Relaxed structures: MgCdTe2

Films of MgCdTe2 with (11-20) faces were cut to different thicknesses. Each has the bulk's composition, and bare surfaces. The in-plane lattice was held at the bulk's, and all atoms relaxed.

The (11-20) surface of MgCdTe2 (P3m1), 9.2 Å film, relaxed in PBEsol (GPAW):
16
Lattice="7.4493 0 0 0 7.9063 0 0 0 19.8632" pbc="T T F"
Te 0.931 3.84 6.291
Te 4.674 6.721 6.281
Cd 3.469 4.413 7.12
Mg 7.19 6.13 7.157
Mg 0.143 2.649 8.639
Cd 3.841 7.873 8.66
Te 4.762 2.648 8.84
Te 1.003 7.893 8.874
Te 1.003 3.94 10.989
Te 4.762 6.601 11.024
Cd 3.841 3.92 11.204
Mg 0.143 6.602 11.225
Cd 3.469 0.46 12.744
Mg 7.19 2.177 12.706
Te 4.674 2.768 13.582
Te 0.931 7.793 13.572
